Relaxed structures: Ga5AlP5As

In Ga5AlP5As, a fraction x of the Al atoms was replaced by In. Every composition used one cell of 24 atoms with 2 of these sites, and the atoms and the lattice relaxed.

Ga5AlP5As (P1), relaxed in PBEsol:
24
Lattice="0.0006 7.7236 0.0005 2.2341 -3.8621 -6.4346 -10.0281 -1.9317 0.0091" pbc="T T T"
P -4.469 -3.863 -5.33
P -1.09 -1.932 -5.314
P -4.469 -0.001 -5.33
P -1.089 1.93 -5.314
P -7.784 -1.932 -5.241
P -7.783 1.93 -5.241
Al -2.235 -0.001 -4.505
Al -2.235 3.861 -4.505
Ga -5.556 -1.932 -4.427
Ga 1.136 -1.931 -4.44
Ga -5.555 1.93 -4.427
Ga 1.137 1.931 -4.44
Ga -5.558 -1.931 -1.954
Ga -8.858 0 -1.994
Ga -2.311 -0.001 -2.005
Ga -5.557 1.931 -1.954
Ga -8.858 3.862 -1.994
Ga -2.311 3.861 -2.004
P -6.67 0 -1.112
As -0.015 0.001 -1.133
P -3.354 1.93 -1.094
P -6.669 3.862 -1.112
As -0.015 3.863 -1.132
P -3.354 5.792 -1.094

Ga5InP5As (P1), relaxed in PBEsol:
24
Lattice="0.0007 7.8069 0.0006 2.2693 -3.9037 -6.506 -10.1606 -1.9527 0.0183" pbc="T T T"
P -4.615 -3.905 -5.439
P -1.008 -1.952 -5.418
P -4.614 -0.001 -5.438
P -1.007 1.951 -5.418
P -7.872 -1.953 -5.286
P -7.872 1.95 -5.286
Ga -5.645 -1.953 -4.496
Ga 1.181 -1.952 -4.515
In -2.27 0 -4.465
Ga -5.645 1.95 -4.496
Ga 1.181 1.951 -4.514
In -2.27 3.903 -4.465
Ga -5.634 -1.952 -1.989
Ga -8.988 0 -2.036
Ga -5.633 1.951 -1.988
Ga -8.987 3.903 -2.036
Ga -2.323 -0.001 -1.9
Ga -2.322 3.903 -1.9
P -6.777 -0.001 -1.153
P -6.777 3.903 -1.153
As 0.007 0.001 -1.127
P -3.403 1.951 -1.1
As 0.008 3.904 -1.126
P -3.402 5.854 -1.1
